Relaxed structures: Li2Se

A uniaxial stress strained Li2Se along [111]. Positive strain is tensile. The atoms and the rest of the lattice relaxed, so that the only stress is the imposed one.

Li2Se (Fm-3m), -2% uniaxial strain along [111], relaxed in PBEsol (ABINIT):
{"group": "R-3m", "cell": {"a": 4.226, "c": 10.105}, "sites": [["Li", "6c", 0, 0, 0.2513], ["Se", "3a", 0, 0, 0]]}

Li2Se (Fm-3m), -2% uniaxial strain along [111], relaxed in PBE (GPAW):
{"group": "R-3m", "cell": {"a": 4.275, "c": 10.222}, "sites": [["Li", "6c", 0, 0, 0.2513], ["Se", "3a", 0, 0, 0]]}

Li2Se (Fm-3m), -1% uniaxial strain along [111], relaxed in PBEsol (ABINIT):
{"group": "R-3m", "cell": {"a": 4.218, "c": 10.208}, "sites": [["Li", "6c", 0, 0, 0.2506], ["Se", "3a", 0, 0, 0]]}

Li2Se (Fm-3m), -1% uniaxial strain along [111], relaxed in PBE (GPAW):
{"group": "R-3m", "cell": {"a": 4.266, "c": 10.326}, "sites": [["Li", "6c", 0, 0, 0.2506], ["Se", "3a", 0, 0, 0]]}

Li2Se (Fm-3m), +1% uniaxial strain along [111], relaxed in PBEsol (ABINIT):
{"group": "R-3m", "cell": {"a": 4.202, "c": 10.415}, "sites": [["Li", "6c", 0, 0, 0.2495], ["Se", "3a", 0, 0, 0]]}

Li2Se (Fm-3m), +1% uniaxial strain along [111], relaxed in PBE (GPAW):
{"group": "R-3m", "cell": {"a": 4.25, "c": 10.535}, "sites": [["Li", "6c", 0, 0, 0.2495], ["Se", "3a", 0, 0, 0]]}

Li2Se (Fm-3m), +2% uniaxial strain along [111], relaxed in PBEsol (ABINIT):
{"group": "R-3m", "cell": {"a": 4.195, "c": 10.518}, "sites": [["Li", "6c", 0, 0, 0.2491], ["Se", "3a", 0, 0, 0]]}

Li2Se (Fm-3m), +2% uniaxial strain along [111], relaxed in PBE (GPAW):
{"group": "R-3m", "cell": {"a": 4.243, "c": 10.639}, "sites": [["Li", "6c", 0, 0, 0.2492], ["Se", "3a", 0, 0, 0]]}

Li2Se (Fm-3m), +2% uniaxial strain along [111], other dimensions held, relaxed in PBEsol (ABINIT):
{"group": "R-3m", "cell": {"a": 4.21, "c": 10.518}, "sites": [["Li", "6c", 0, 0, 0.2492], ["Se", "3a", 0, 0, 0]]}

Li2Se (Fm-3m), +2% uniaxial strain along [111], other dimensions held, relaxed in PBE (GPAW):
{"group": "R-3m", "cell": {"a": 4.258, "c": 10.639}, "sites": [["Li", "6c", 0, 0, 0.2493], ["Se", "3a", 0, 0, 0]]}
